Crystal record: LaScO3 (P-3m1)

LaScO3 was modelled from LaYO3 (P-3m1; itself made from La2O3 by substitution) by replacing Y by Sc.

Method
VASP relaxed the cell in PBE, with PBE PAW potentials (O, Sc_sv, La), a 520 eV cutoff, Gaussian smearing of 0.02 eV. That geometry also served for G0W0@PBE (VASP). A copy was also relaxed with the machine-learned potential MACE-MPA-0+D3(BJ).

Computing times, on virtual CPUs of a shared server
Method | k-points | One run
PBE (VASP) | 8×8×2 | not given
r2SCAN (Quantum ESPRESSO) | 8×8×2 | 13 min on 2 CPUs
HSE06 (VASP) | 5×5×1 | not given
G0W0@PBE (VASP) | 4×4×1 | not given
MACE-MPA-0+D3(BJ) | n/a | under 1 s on 1 CPU
One run is the wall time to compute the 10-atom cell from scratch, at fixed geometry with those k-points, plus any analysis of its bands, orbitals and charges, which differs between methods.

A machine-learned potential finds that this structure, once disturbed, distorts and gains at least 32 meV per atom. The G0W0@PBE k-mesh misses a band edge, which was reached by a step of 0.32 eV along the PBE bands.

Structure
data_LaScO3
_symmetry_space_group_name_H-M 'P-3m1'
_symmetry_Int_Tables_number 164
_cell_length_a 3.713
_cell_length_b 3.713
_cell_length_c 11.715
_cell_angle_alpha 90
_cell_angle_beta 90
_cell_angle_gamma 120
loop_
_atom_site_label
_atom_site_fract_x
_atom_site_fract_y
_atom_site_fract_z
O1 0.3333 0.6667 0.0681
O2 0 0 0.2215
O3 0.6667 0.3333 0.4221
Sc1 0.6667 0.3333 0.107
La1 0.3333 0.6667 0.3562

Properties
Property | Method and value
Band gap (eV) | PBE gives 3.02, G0W0@PBE gives 4.90
Formation energy (eV/atom) | PBE gives −3.321, MACE-MPA-0+D3(BJ) gives −3.557
Volume per atom (Å³) | PBE gives 13.99, MACE-MPA-0+D3(BJ) gives 13.62
Mean static permittivity | PBE gives 34.7
Harmonic-mean electron mass (m_e) | PBE gives 1.753
Harmonic-mean hole mass (m_e) | PBE gives 3.70

In PBE the gap is direct; the valence edge is mainly O p; the conduction edge is mainly Sc d.

Stability
At 0 K, PBE finds it unstable against strain.